Monoclinic SnPbAl4O8 from first principles

This crystal was built from PbAl2O4 (Ama2) by replacing 50% of the Pb by Sn in an ordered pattern.

We optimised the atoms and lattice with plane-wave PBEsol in our DFT code, keeping the symmetry. We then ran the hybrid HSE06@PBE (GPAW) on the result. For comparison we relaxed it with the machine-learned potential SevenNet-0+D3(BJ).

Computing times, on virtual CPUs of a shared Intel Xeon (Granite Rapids) server
Method | k-points | One run
PBEsol (our DFT code) | 3×6×6 | 1.9 min on 1 CPU
r2SCAN (our DFT code) | 3×6×6 | 76 s on 1 CPU
HSE06@PBE (GPAW) | 2×3×3 | not given
SevenNet-0+D3(BJ) | n/a | under 1 s on 1 CPU
One run is the wall time to compute the 14-atom cell from scratch, at fixed geometry with those k-points, plus any analysis of its bands, orbitals and charges, which differs between methods.

The HSE06@PBE k-mesh misses a band edge, which was reached by a step of 0.36 eV along the PBEsol bands. Spin-orbit coupling is left out of the properties listed below, though the crystal holds Pb.

{"space_group": "Pm (No. 6)", "abc_angstrom": [5.072, 8.405, 5.239], "angles": [90, 117.68, 90], "sites": [["O", "1a", 0.8354, 0, 0.3388], ["O", "1b", 0.4537, 0.5, 0.5938], ["O", "2c", 0.6384, 0.2705, 0.0047], ["O", "2c", 0.3819, 0.1823, 0.3908], ["O", "2c", 0.9945, 0.3035, 0.6194], ["Al", "2c", 0.7057, 0.1976, 0.3418], ["Al", "2c", 0.3555, 0.3064, 0.6551], ["Sn", "1a", 0.0754, 0, 0.0964], ["Pb", "1b", 0.9535, 0.5, 0.9474]]}

Method | Band gap (eV) | Formation energy (eV/atom) | Volume per atom (Å³) | Bulk modulus (GPa)
PBEsol | 3.57 | −2.500 | 14.13 | n/a
HSE06@PBE | 4.62 | n/a | n/a | n/a
SevenNet-0+D3(BJ) | n/a | −2.562 | 14.22 | 62

In PBEsol the gap is indirect; the valence edge is mainly O p and Sn s.

At 0 K, SevenNet-0+D3(BJ) finds no imaginary vibration in a supercell of 56 atoms.